Ti3IrCo2 (P4/mmm)

The starting structure is a calculated one from the Alexandria database (agm003435852).

How was it computed?
Structure relaxed by PBEsol in our DFT code. Relaxed separately: the hybrid HSE06 (our DFT code), the machine-learned potential PET-OMat-S and r2SCAN (our DFT code).

Computing times, on virtual CPUs of a shared AMD EPYC server
Method | k-points | One run
PBEsol (our DFT code) | 12×12×4 | 49 s on 1 CPU
r2SCAN (our DFT code) | 12×12×4 | 50 s on 1 CPU
MVS (VASP) | 12×12×4 | not given
HSE06 (our DFT code) | 10×10×3 | 59 s on 6 CPUs
PET-OMat-S | n/a | under 1 s on 1 CPU
PBEsol+DMFT (w2dynamics) | 18×18×6 | not given
One run is the wall time to compute the 6-atom cell from scratch, at fixed geometry with those k-points, plus any analysis of its bands, orbitals and charges, which differs between methods. DMFT's k-points and times are for primitive cells, which can have fewer atoms, and one run covers its bands and all the iterations of its loop.

HSE06 tends to make a metal's bands too wide and its moments too large, so a GGA is often nearer to measurement. The density of states is a broadened average over interpolated bands, and can be 20% or more from the value at the Fermi level itself. The spins were started parallel, and another order may lie lower.

Where are the atoms?
The crystal is tetragonal (P4/mmm). Its primitive cell in fractional coordinates:
a, b, c = 2.941, 2.941, 9.255 Å; α, β, γ = 90°, 90°, 90°
Ti 0 0 0
Ti 0 0 0.3194
Ti 0 0 0.6806
Co 0.5 0.5 0.1623
Co 0.5 0.5 0.8377
Ir 0.5 0.5 0.5

What does the calculation predict?
Property | Method and value
Formation energy (eV/atom) | PBEsol gives −0.553, PET-OMat-S gives −0.548
Spin moment per atom (μB) | PBEsol gives 0.24, HSE06 gives 0.42, r2SCAN gives 0.42
Volume per atom (Å³) | PBEsol gives 13.34, PET-OMat-S gives 13.91
Bulk modulus (GPa) | PBEsol gives 199, PET-OMat-S gives 167
Density of states at E_F (states/eV per atom) | PBEsol gives 1.11, HSE06 gives 0.40, r2SCAN gives 0.68
Shear modulus (GPa) | PBEsol gives 60, PET-OMat-S gives 53
Debye temperature from elasticity (K) | PBEsol gives 358, PET-OMat-S gives 336
Highest phonon at Γ (cm⁻¹) | PBEsol gives 294, PET-OMat-S gives 279

It has no band gap in PBEsol, and the states at the Fermi level are mainly Ti d and Co d. It has none in HSE06 either. LDA in the program Quantum ESPRESSO disagrees on the spin moment per atom, giving 0.00 μB. Dynamical mean-field theory (PBEsol+DMFT in w2dynamics; U = 7.3 eV and J = 0.88 eV on Co d; U = 3.7 eV and J = 0.57 eV on Ti d) describes the paramagnet at 600 K. Such results depend on U and J. The paramagnet is a Fermi liquid. It has a mass enhancement of 1.5 and no large unscreened d moment.

What is known of its stability?
At 0 K, PBEsol finds no imaginary vibration at the zone centre.